Relaxed structures: Ga3AlP4

One point defect at a time was put into Ga3AlP4: Al vacancy; Al-on-Ga antisite (site 2 of 2). The perfect cell has 32 atoms. Its lattice was held, and the atoms relaxed.

A neutral Al vacancy in Ga3AlP4 (Pmm2), 32-atom cell, spin-polarized, relaxed in PBEsol (VASP):
{"group": "Fmm2", "cell": {"a": 15.407, "b": 15.414, "c": 10.879}, "sites": [["Al", "4a", 0, 0, 0.4994], ["Al", "8d", 0.2458, 0, 0.9983], ["Ga", "8b", 0.25, 0.25, 0.0004], ["Ga", "8c", 0, 0.2463, 0.0017], ["Ga", "16e", 0.1227, 0.1244, 0.247], ["Ga", "16e", 0.1238, 0.1228, 0.7532], ["P", "8c", 0, 0.1177, 0.1182], ["P", "8c", 0, 0.1263, 0.6251], ["P", "8d", 0.116, 0, 0.8814], ["P", "8d", 0.1264, 0, 0.3741], ["P", "16e", 0.1243, 0.2499, 0.8744], ["P", "16e", 0.2499, 0.1247, 0.6259]]}

A neutral Al-on-Ga antisite (site 2 of 2) in Ga3AlP4 (Pmm2), 32-atom cell, relaxed in PBEsol (VASP):
{"group": "Fmm2", "cell": {"a": 15.407, "b": 15.414, "c": 10.879}, "sites": [["Al", "4a", 0, 0, 0.7503], ["Al", "8b", 0.25, 0.25, 0.2498], ["Al", "8c", 0, 0.2499, 0.2499], ["Ga", "4a", 0, 0, 0.2502], ["Ga", "8d", 0.2498, 0, 0.2501], ["Ga", "16e", 0.1251, 0.1246, 0.4998], ["Ga", "16e", 0.1251, 0.1247, 0.0002], ["P", "8c", 0, 0.1246, 0.3751], ["P", "8c", 0, 0.125, 0.8755], ["P", "8d", 0.1249, 0, 0.1254], ["P", "8d", 0.1253, 0, 0.6251], ["P", "16e", 0.125, 0.2499, 0.6244], ["P", "16e", 0.25, 0.1247, 0.875]]}
